Relaxed structures: HfTiSi

In HfTiSi, every Hf atom was replaced by Nb or Ta. Each began in the structure of HfTiSi, and the atoms and the lattice relaxed within its symmetry.

HfTiSi (I4/mmm), relaxed in MS0 (VASP):
{"group": "I4/mmm", "cell": {"a": 3.743, "c": 14.561}, "sites": [["Hf", "4e", 0, 0, 0.1791], ["Si", "4e", 0, 0, 0.368], ["Ti", "4c", 0, 0.5, 0]]}

HfTiSi (I4/mmm), relaxed in optB88-vdW (CP2K):
{"group": "I4/mmm", "cell": {"a": 3.752, "c": 14.666}, "sites": [["Hf", "4e", 0, 0, 0.1795], ["Si", "4e", 0, 0, 0.3681], ["Ti", "4c", 0, 0.5, 0]]}

NbTiSi (I4/mmm), relaxed in PBEsol (our DFT code):
{"group": "I4/mmm", "cell": {"a": 3.593, "c": 14.331}, "sites": [["Nb", "4e", 0, 0, 0.1814], ["Si", "4e", 0, 0, 0.3661], ["Ti", "4c", 0, 0.5, 0]]}

NbTiSi (I4/mmm), relaxed in MS0 (VASP):
{"group": "I4/mmm", "cell": {"a": 3.624, "c": 14.388}, "sites": [["Nb", "4e", 0, 0, 0.1816], ["Si", "4e", 0, 0, 0.3659], ["Ti", "4c", 0, 0.5, 0]]}

NbTiSi (I4/mmm), relaxed in HSE06 (our DFT code):
{"group": "I4/mmm", "cell": {"a": 3.613, "c": 14.334}, "sites": [["Nb", "4e", 0, 0, 0.1809], ["Si", "4e", 0, 0, 0.3662], ["Ti", "4c", 0, 0.5, 0]]}

TaTiSi (I4/mmm), relaxed in MS0 (VASP):
{"group": "I4/mmm", "cell": {"a": 3.609, "c": 14.287}, "sites": [["Si", "4e", 0, 0, 0.366], ["Ta", "4e", 0, 0, 0.1822], ["Ti", "4c", 0, 0.5, 0]]}

TaTiSi (I4/mmm), relaxed in optB88-vdW (CP2K):
{"group": "I4/mmm", "cell": {"a": 3.625, "c": 14.376}, "sites": [["Si", "4e", 0, 0, 0.366], ["Ta", "4e", 0, 0, 0.1819], ["Ti", "4c", 0, 0.5, 0]]}

NbTiSi (I4/mmm), held on the lattice of HfTiSi, relaxed in r2SCAN (our DFT code):
{"group": "I4/mmm", "cell": {"a": 3.746, "c": 14.596}, "sites": [["Nb", "4e", 0, 0, 0.1793], ["Si", "4e", 0, 0, 0.3658], ["Ti", "4c", 0, 0.5, 0]]}

NbTiSi (I4/mmm), held on the lattice of HfTiSi, relaxed in PBEsol (our DFT code):
{"group": "I4/mmm", "cell": {"a": 3.71, "c": 14.537}, "sites": [["Nb", "4e", 0, 0, 0.1799], ["Si", "4e", 0, 0, 0.3659], ["Ti", "4c", 0, 0.5, 0]]}

NbTiSi (I4/mmm), held on the lattice of HfTiSi, relaxed in MS0 (VASP):
{"group": "I4/mmm", "cell": {"a": 3.743, "c": 14.56}, "sites": [["Nb", "4e", 0, 0, 0.18], ["Si", "4e", 0, 0, 0.3657], ["Ti", "4c", 0, 0.5, 0]]}

NbTiSi (I4/mmm), held on the lattice of HfTiSi, relaxed in HSE06 (our DFT code):
{"group": "I4/mmm", "cell": {"a": 3.752, "c": 14.573}, "sites": [["Nb", "4e", 0, 0, 0.1791], ["Si", "4e", 0, 0, 0.366], ["Ti", "4c", 0, 0.5, 0]]}
